Crystal record: Cu2PtNiAl4 (Imma)

Cu2PtNiAl4 was modelled from Pt3NiAl4 (P4/mmm; itself made from PtAl by substitution) by replacing 66.7% of the Pt by Cu in an ordered pattern, then rearranging the Cu and Pt atoms into a pattern of space group Imma.

Method
r2SCAN: meta-GGA DFT (our DFT code), gave the structure
HSE06: hybrid DFT (our DFT code), at the r2SCAN geometry
MACE-MPA-0: machine-learned potential, relaxed for itself

Computing times, on virtual CPUs of a shared AMD EPYC server
Method | k-points | One run
r2SCAN (our DFT code) | 7×7×7 | 2.1 min on 1 CPU
r2SCAN (VASP) | 7×7×7 | not given
r2SCAN+rVV10 (our DFT code) | 7×7×7 | 56 s on 2 CPUs
HSE06 (our DFT code) | 7×7×7 | 75 s on 16 CPUs
MACE-MPA-0 | n/a | under 1 s on 1 CPU
One run is the wall time to compute the 16-atom cell from scratch, at fixed geometry with those k-points, plus any analysis of its bands, orbitals and charges, which differs between methods.

The properties listed below are for a state with no moment on Ni. HSE06 tends to make a metal's bands too wide and its moments too large, so a GGA is often nearer to measurement. The density of states is a broadened average over interpolated bands, and can be 20% or more from the value at the Fermi level itself. The k-mesh alone can make changes of about 3% in the density of states, so its trend here is hardly resolved.

Structure
data_Cu2PtNiAl4
_symmetry_space_group_name_H-M 'Imma'
_symmetry_Int_Tables_number 74
_cell_length_a 5.995
_cell_length_b 8.331
_cell_length_c 8.344
_cell_angle_alpha 90
_cell_angle_beta 90
_cell_angle_gamma 90
loop_
_atom_site_label
_atom_site_fract_x
_atom_site_fract_y
_atom_site_fract_z
Al1 0.25 0.0063 0.75
Al2 0.2423 0.25 0.506
Ni1 0 0.25 0.7478
Cu1 0 0 0.5
Pt1 0 0 0
Cu2 0 0.25 0.2521

Stability
At 0 K, PBEsol in our DFT code finds no imaginary vibration at the zone centre. In r2SCAN another ordering, of space group Fmm2, lies 6 meV/atom lower.

Properties
Property | r2SCAN | HSE06 | MACE-MPA-0
Formation energy (eV/atom) | −0.563 | n/a | −0.513
Volume per atom (Å³) | 13.02 | n/a | 13.21
Bulk modulus (GPa) | n/a | n/a | 148
Density of states within 0.4 eV of E_F (states/eV per atom) | 0.23 | 0.19 | n/a

It has no band gap in r2SCAN. It has none in HSE06 either. The force field EAM has no result, as it relaxes the crystal to another structure.